Relaxed structures: Pt5SSe9

One point defect at a time was put into Pt5SSe9: Se vacancy (site 1 of 9); Se vacancy (site 7 of 9); Se interstitial. The perfect cell has 45 atoms. Its lattice was held, and the atoms relaxed.

Pt5SSe9 (P3m1), relaxed in r2SCAN+D3(BJ):
{"group": "P3m1", "cell": {"a": 3.71, "c": 26.145}, "sites": [["Pt", "1a", 0, 0, 0.2004], ["Pt", "1a", 0, 0, 0.4031], ["Pt", "1a", 0, 0, 0.6054], ["Pt", "1a", 0, 0, 0.7951], ["Pt", "1a", 0, 0, 0.9976], ["S", "1c", "2/3", "1/3", 0.65], ["Se", "1b", "1/3", "2/3", 0.1504], ["Se", "1b", "1/3", "2/3", 0.3531], ["Se", "1b", "1/3", "2/3", 0.5562], ["Se", "1b", "1/3", "2/3", 0.7452], ["Se", "1b", "1/3", "2/3", 0.9477], ["Se", "1c", "2/3", "1/3", 0.0476], ["Se", "1c", "2/3", "1/3", 0.2503], ["Se", "1c", "2/3", "1/3", 0.453], ["Se", "1c", "2/3", "1/3", 0.845]]}

Pt5SSe9 (P3m1), relaxed in rVV10:
{"group": "P3m1", "cell": {"a": 3.803, "c": 25.743}, "sites": [["Pt", "1a", 0, 0, 0.0019], ["Pt", "1a", 0, 0, 0.2041], ["Pt", "1a", 0, 0, 0.3954], ["Pt", "1a", 0, 0, 0.5973], ["Pt", "1a", 0, 0, 0.7997], ["S", "1c", "2/3", "1/3", 0.3494], ["Se", "1b", "1/3", "2/3", 0.0535], ["Se", "1b", "1/3", "2/3", 0.2556], ["Se", "1b", "1/3", "2/3", 0.4462], ["Se", "1b", "1/3", "2/3", 0.649], ["Se", "1b", "1/3", "2/3", 0.8513], ["Se", "1c", "2/3", "1/3", 0.1526], ["Se", "1c", "2/3", "1/3", 0.5457], ["Se", "1c", "2/3", "1/3", 0.748], ["Se", "1c", "2/3", "1/3", 0.9503]]}

A neutral Se vacancy (site 1 of 9) in Pt5SSe9 (P3m1), 45-atom cell, relaxed in r2SCAN+D3(BJ):
{"group": "P31m", "cell": {"a": 6.425, "c": 26.145}, "sites": [["Pt", "3c", 0, 0.3291, 0.2015], ["Pt", "3c", 0, 0.3334, 0.7963], ["Pt", "3c", 0, 0.3334, 0.604], ["Pt", "3c", 0, 0.3339, 0.3988], ["Pt", "3c", 0, 0.3343, 0.002], ["S", "3c", 0, 0.6667, 0.6487], ["Se", "1a", 0, 0, 0.3477], ["Se", "1a", 0, 0, 0.5546], ["Se", "1a", 0, 0, 0.7464], ["Se", "1a", 0, 0, 0.9526], ["Se", "2b", "1/3", "2/3", 0.1513], ["Se", "2b", "1/3", "2/3", 0.3491], ["Se", "2b", "1/3", "2/3", 0.5548], ["Se", "2b", "1/3", "2/3", 0.7464], ["Se", "2b", "1/3", "2/3", 0.9518], ["Se", "3c", 0, 0.6667, 0.8464], ["Se", "3c", 0, 0.6672, 0.4489], ["Se", "3c", 0, 0.6694, 0.0523], ["Se", "3c", 0, 0.6751, 0.249]]}

A neutral Se vacancy (site 1 of 9) in Pt5SSe9 (P3m1), 45-atom cell, relaxed in rVV10:
{"group": "P31m", "cell": {"a": 6.587, "c": 25.743}, "sites": [["Pt", "3c", 0, 0.3291, 0.2009], ["Pt", "3c", 0, 0.3335, 0.7967], ["Pt", "3c", 0, 0.3336, 0.6037], ["Pt", "3c", 0, 0.3344, 0.4006], ["Pt", "3c", 0, 0.3346, 0.0004], ["S", "3c", 0, 0.6669, 0.6498], ["Se", "1a", 0, 0, 0.3472], ["Se", "1a", 0, 0, 0.5526], ["Se", "1a", 0, 0, 0.7451], ["Se", "1a", 0, 0, 0.9497], ["Se", "2b", "1/3", "2/3", 0.1495], ["Se", "2b", "1/3", "2/3", 0.3492], ["Se", "2b", "1/3", "2/3", 0.553], ["Se", "2b", "1/3", "2/3", 0.7452], ["Se", "2b", "1/3", "2/3", 0.9488], ["Se", "3c", 0, 0.6666, 0.8483], ["Se", "3c", 0, 0.6682, 0.4521], ["Se", "3c", 0, 0.6692, 0.0525], ["Se", "3c", 0, 0.6783, 0.2502]]}

A neutral Se vacancy (site 7 of 9) in Pt5SSe9 (P3m1), 45-atom cell, relaxed in r2SCAN+D3(BJ):
{"group": "P31m", "cell": {"a": 6.425, "c": 26.145}, "sites": [["Pt", "3c", 0, 0.3293, 0.7974], ["Pt", "3c", 0, 0.3334, 0.404], ["Pt", "3c", 0, 0.3334, 0.1983], ["Pt", "3c", 0, 0.3339, 0.9937], ["Pt", "3c", 0, 0.3341, 0.6091], ["S", "3c", 0, 0.6692, 0.6541], ["Se", "1a", 0, 0, 0.1481], ["Se", "1a", 0, 0, 0.354], ["Se", "1a", 0, 0, 0.5606], ["Se", "1a", 0, 0, 0.9425], ["Se", "2b", "1/3", "2/3", 0.1483], ["Se", "2b", "1/3", "2/3", 0.354], ["Se", "2b", "1/3", "2/3", 0.5598], ["Se", "2b", "1/3", "2/3", 0.7473], ["Se", "2b", "1/3", "2/3", 0.9441], ["Se", "3c", 0, 0.6667, 0.2484], ["Se", "3c", 0, 0.6668, 0.4541], ["Se", "3c", 0, 0.6671, 0.0437], ["Se", "3c", 0, 0.6744, 0.8448]]}

A neutral Se vacancy (site 7 of 9) in Pt5SSe9 (P3m1), 45-atom cell, relaxed in rVV10:
{"group": "P31m", "cell": {"a": 6.587, "c": 25.743}, "sites": [["Pt", "3c", 0, 0.33, 0.7971], ["Pt", "3c", 0, 0.3335, 0.4031], ["Pt", "3c", 0, 0.3336, 0.1994], ["Pt", "3c", 0, 0.3342, 0.6066], ["Pt", "3c", 0, 0.3343, 0.9962], ["S", "3c", 0, 0.6683, 0.653], ["Se", "1a", 0, 0, 0.1473], ["Se", "1a", 0, 0, 0.3514], ["Se", "1a", 0, 0, 0.5566], ["Se", "1a", 0, 0, 0.9429], ["Se", "2b", "1/3", "2/3", 0.1478], ["Se", "2b", "1/3", "2/3", 0.3515], ["Se", "2b", "1/3", "2/3", 0.5558], ["Se", "2b", "1/3", "2/3", 0.7457], ["Se", "2b", "1/3", "2/3", 0.945], ["Se", "3c", 0, 0.6668, 0.4548], ["Se", "3c", 0, 0.6668, 0.2511], ["Se", "3c", 0, 0.668, 0.0478], ["Se", "3c", 0, 0.6776, 0.8462]]}

A neutral Se interstitial in Pt5SSe9 (P3m1), 45-atom cell, relaxed in r2SCAN+D3(BJ) (doubtful: the cell, or its vacuum, may be too small for this result):
46
Lattice="0 6.4254 0 -5.5645 -3.2127 0 0 0 26.1446" pbc="T T T"
Pt -3.778 -0.04 0.268
Pt -0.069 -0.041 0.262
Pt -1.923 3.173 0.269
Se -1.918 -1.108 1.562
Se -3.775 2.105 1.555
Se -0.064 2.102 1.555
Se -3.693 -2.132 3.915
Se -5.551 1.08 3.917
Se -1.84 1.079 3.917
Pt -5.546 -3.201 5.21
Pt -3.691 0.011 5.209
Pt -1.836 3.223 5.209
Se -5.541 -1.057 6.501
Se -1.834 -1.058 6.505
Se -3.686 2.155 6.501
Se -3.61 -2.083 8.863
Se -5.467 1.133 8.868
Se -1.753 1.125 8.868
Pt -5.458 -3.15 10.164
Pt -3.607 0.061 10.155
Pt -1.751 3.272 10.155
Se -5.456 -1.003 11.45
Se -3.597 2.203 11.45
Se -1.755 -1.012 11.459
Se -3.507 -2.023 13.807
Se -5.362 1.216 13.852
Se -1.63 1.176 13.852
Pt -5.32 -3.07 15.148
Pt -3.505 0.133 15.085
Pt -1.639 3.326 15.084
S -1.684 -0.971 16.205
S -5.349 -0.923 16.311
S -3.475 2.257 16.311
Se -2.569 4.94 18.16
Se -2.055 0.98 20.12
Se -0.176 4.153 20.12
Se -3.905 4.169 20.215
Pt -0.214 6.3 21.448
Pt -3.895 -0.105 21.477
Pt -2.037 3.102 21.476
Se -3.896 2.039 22.731
Se -0.181 2.029 22.731
Se -2.024 5.254 22.78
Se -3.777 -2.181 25.115
Se -1.93 1.029 25.119
Se -0.073 4.238 25.119

A neutral Se interstitial in Pt5SSe9 (P3m1), 45-atom cell, relaxed in rVV10 (doubtful: the cell, or its vacuum, may be too small for this result):
46
Lattice="0 6.5872 0 -5.7047 -3.2936 0 0 0 25.7428" pbc="T T T"
Pt -3.946 -0.085 0.223
Pt -2.045 3.209 0.223
Pt -0.145 6.501 0.217
Se -3.939 2.117 1.522
Se -0.134 2.114 1.522
Se -2.036 5.409 1.535
Se -3.785 -2.186 3.824
Se -5.692 1.107 3.829
Se -1.888 1.105 3.829
Pt -5.681 -3.28 5.135
Pt -3.781 0.013 5.135
Pt -1.879 3.307 5.135
Se -5.672 -1.079 6.44
Se -1.873 -1.081 6.447
Se -3.771 2.215 6.44
Se -3.627 -2.091 8.734
Se -5.533 1.205 8.744
Se -1.725 1.196 8.744
Pt -3.622 0.109 10.045
Pt -1.719 3.4 10.045
Pt -5.517 -3.183 10.054
Se -5.51 -0.98 11.354
Se -1.721 -0.991 11.365
Se -3.606 2.309 11.354
Se -3.45 -1.988 13.623
Se -5.344 1.33 13.693
Se -1.524 1.301 13.693
Pt -3.442 0.229 14.929
Pt -1.526 3.498 14.929
Pt -5.294 -3.052 14.999
S -1.566 -0.899 16.035
S -5.327 -0.86 16.179
S -3.412 2.412 16.179
Se -2.691 5.031 17.903
Se -2.261 0.903 19.671
Se -0.343 4.17 19.672
Se -4.165 4.178 19.801
Pt -0.381 6.363 21.03
Pt -4.146 -0.2 21.061
Pt -2.242 3.09 21.06
Se -4.139 1.997 22.319
Se -0.337 1.997 22.319
Se -2.22 5.301 22.398
Se -2.057 1.007 24.657
Se -3.946 4.306 24.653
Se -0.154 4.299 24.657
